Relaxed structures: RbKPdBr4

In RbKPdBr4, a fraction x of the Br atoms was replaced by Cl. Every composition used one cell of 7 atoms with 4 of these sites, and the atoms and the lattice relaxed.

RbKPdBr4 (Pmmm), relaxed in vdW-DF2 (VASP):
{"group": "Pmmm", "cell": {"a": 4.441, "b": 7.57, "c": 7.765}, "sites": [["Br", "4v", 0.5, 0.2412, 0.2687], ["K", "1g", 0, 0.5, 0.5], ["Pd", "1d", 0.5, 0, 0.5], ["Rb", "1a", 0, 0, 0]]}

RbKPdBr4 (Pmmm), relaxed in AM05 (SIESTA):
{"group": "Pmmm", "cell": {"a": 4.508, "b": 7.401, "c": 7.601}, "sites": [["Br", "4v", 0.5, 0.2359, 0.273], ["K", "1g", 0, 0.5, 0.5], ["Pd", "1d", 0.5, 0, 0.5], ["Rb", "1a", 0, 0, 0]]}

RbKPdBr3Cl (Pm), relaxed in PBEsol (VASP):
{"group": "Pm", "cell": {"a": 7.235, "b": 4.351, "c": 7.443, "beta": 92.58}, "sites": [["Br", "1b", 0.2456, 0.5, 0.734], ["Br", "1b", 0.7569, 0.5, 0.2628], ["Br", "1b", 0.7689, 0.5, 0.7214], ["Cl", "1b", 0.2246, 0.5, 0.2855], ["K", "1a", 0.4904, 0, 0.4891], ["Pd", "1b", 0.0017, 0.5, 0.4982], ["Rb", "1a", 0.0119, 0, 0.009]]}

RbKPdBr3Cl (Pm), relaxed in r2SCAN (our DFT code):
{"group": "Pm", "cell": {"a": 7.341, "b": 4.351, "c": 7.569, "beta": 92.78}, "sites": [["Br", "1b", 0.2451, 0.5, 0.7332], ["Br", "1b", 0.7572, 0.5, 0.2636], ["Br", "1b", 0.7698, 0.5, 0.7197], ["Cl", "1b", 0.2239, 0.5, 0.2872], ["K", "1a", 0.4903, 0, 0.4888], ["Pd", "1b", 0.0013, 0.5, 0.4985], ["Rb", "1a", 0.0124, 0, 0.0092]]}

RbKPdBr3Cl (Pm), relaxed in vdW-DF2 (VASP):
{"group": "Pm", "cell": {"a": 7.455, "b": 4.383, "c": 7.664, "beta": 93.69}, "sites": [["Br", "1b", 0.2529, 0.5, 0.742], ["Br", "1b", 0.7487, 0.5, 0.2551], ["Br", "1b", 0.7657, 0.5, 0.7226], ["Cl", "1b", 0.2282, 0.5, 0.2846], ["K", "1a", 0.4891, 0, 0.4866], ["Pd", "1b", 0.0011, 0.5, 0.4987], ["Rb", "1a", 0.0142, 0, 0.0104]]}

RbKPdBr2Cl2 (P2/m), relaxed in PBEsol (VASP):
{"group": "P2/m", "cell": {"a": 7.126, "b": 4.304, "c": 7.35, "beta": 95.36}, "sites": [["Br", "2n", 0.2542, 0.5, 0.7454], ["Cl", "2n", 0.22, 0.5, 0.2911], ["K", "1g", 0.5, 0, 0.5], ["Pd", "1f", 0, 0.5, 0.5], ["Rb", "1a", 0, 0, 0]]}

RbKPdBr2Cl2 (P2/m), relaxed in r2SCAN (our DFT code):
{"group": "P2/m", "cell": {"a": 7.224, "b": 4.305, "c": 7.468, "beta": 95.73}, "sites": [["Br", "2n", 0.2544, 0.5, 0.7451], ["Cl", "2n", 0.2191, 0.5, 0.2927], ["K", "1g", 0.5, 0, 0.5], ["Pd", "1f", 0, 0.5, 0.5], ["Rb", "1a", 0, 0, 0]]}

RbKPdBr2Cl2 (P2/m), relaxed in LDA (GPAW):
{"group": "P2/m", "cell": {"a": 6.913, "b": 4.146, "c": 7.133, "beta": 96.1}, "sites": [["Br", "2n", 0.2624, 0.5, 0.7529], ["Cl", "2n", 0.2243, 0.5, 0.2889], ["K", "1g", 0.5, 0, 0.5], ["Pd", "1f", 0, 0.5, 0.5], ["Rb", "1a", 0, 0, 0]]}

RbKPdBr2Cl2 (P2/m), relaxed in vdW-DF2 (VASP):
{"group": "P2/m", "cell": {"a": 7.316, "b": 4.34, "c": 7.545, "beta": 97.58}, "sites": [["Br", "2n", 0.266, 0.5, 0.7579], ["Cl", "2n", 0.222, 0.5, 0.2922], ["K", "1g", 0.5, 0, 0.5], ["Pd", "1f", 0, 0.5, 0.5], ["Rb", "1a", 0, 0, 0]]}

RbKPdBr2Cl2 (P2/m), relaxed in AM05 (SIESTA):
{"group": "P2/m", "cell": {"a": 7.197, "b": 4.398, "c": 7.423, "beta": 95.6}, "sites": [["Br", "2n", 0.2543, 0.5, 0.7459], ["Cl", "2n", 0.2191, 0.5, 0.2922], ["K", "1g", 0.5, 0, 0.5], ["Pd", "1f", 0, 0.5, 0.5], ["Rb", "1a", 0, 0, 0]]}

RbKPdBrCl3 (Pm), relaxed in PBEsol (VASP):
{"group": "Pm", "cell": {"a": 7.054, "b": 4.248, "c": 7.279, "beta": 92.75}, "sites": [["Br", "1b", 0.248, 0.5, 0.7389], ["Cl", "1b", 0.2253, 0.5, 0.2826], ["Cl", "1b", 0.7604, 0.5, 0.27], ["Cl", "1b", 0.7724, 0.5, 0.7143], ["K", "1a", 0.5079, 0, 0.4882], ["Pd", "1b", 0.9989, 0.5, 0.4987], ["Rb", "1a", 0.9871, 0, 0.0074]]}

RbKPdBrCl3 (Pm), relaxed in r2SCAN (our DFT code):
{"group": "Pm", "cell": {"a": 7.151, "b": 4.245, "c": 7.398, "beta": 92.91}, "sites": [["Br", "1b", 0.2476, 0.5, 0.7381], ["Cl", "1b", 0.225, 0.5, 0.2841], ["Cl", "1b", 0.7606, 0.5, 0.2707], ["Cl", "1b", 0.773, 0.5, 0.7128], ["K", "1a", 0.508, 0, 0.4878], ["Pd", "1b", 0.9992, 0.5, 0.499], ["Rb", "1a", 0.9866, 0, 0.0075]]}

RbKPdBrCl3 (Pm), relaxed in vdW-DF2 (VASP):
{"group": "Pm", "cell": {"a": 7.239, "b": 4.273, "c": 7.469, "beta": 93.94}, "sites": [["Br", "1b", 0.2565, 0.5, 0.7477], ["Cl", "1b", 0.2292, 0.5, 0.2816], ["Cl", "1b", 0.7521, 0.5, 0.2623], ["Cl", "1b", 0.7694, 0.5, 0.7156], ["K", "1a", 0.5093, 0, 0.4849], ["Pd", "1b", 0.9997, 0.5, 0.4994], ["Rb", "1a", 0.9839, 0, 0.0085]]}

RbKPdCl4 (Pmmm), relaxed in PBEsol (VASP):
{"group": "Pmmm", "cell": {"a": 4.201, "b": 6.966, "c": 7.199}, "sites": [["Cl", "4v", 0.5, 0.2342, 0.2761], ["K", "1g", 0, 0.5, 0.5], ["Pd", "1d", 0.5, 0, 0.5], ["Rb", "1a", 0, 0, 0]]}

RbKPdCl4 (Pmmm), relaxed in r2SCAN (our DFT code):
{"group": "Pmmm", "cell": {"a": 4.195, "b": 7.062, "c": 7.318}, "sites": [["Cl", "4v", 0.5, 0.2338, 0.2773], ["K", "1g", 0, 0.5, 0.5], ["Pd", "1d", 0.5, 0, 0.5], ["Rb", "1a", 0, 0, 0]]}

RbKPdCl4 (Pmmm), relaxed in vdW-DF2 (VASP):
{"group": "Pmmm", "cell": {"a": 4.219, "b": 7.141, "c": 7.381}, "sites": [["Cl", "4v", 0.5, 0.2397, 0.2718], ["K", "1g", 0, 0.5, 0.5], ["Pd", "1d", 0.5, 0, 0.5], ["Rb", "1a", 0, 0, 0]]}

RbKPdCl4 (Pmmm), relaxed in AM05 (SIESTA):
{"group": "Pmmm", "cell": {"a": 4.296, "b": 7.039, "c": 7.272}, "sites": [["Cl", "4v", 0.5, 0.2335, 0.2767], ["K", "1g", 0, 0.5, 0.5], ["Pd", "1d", 0.5, 0, 0.5], ["Rb", "1a", 0, 0, 0]]}
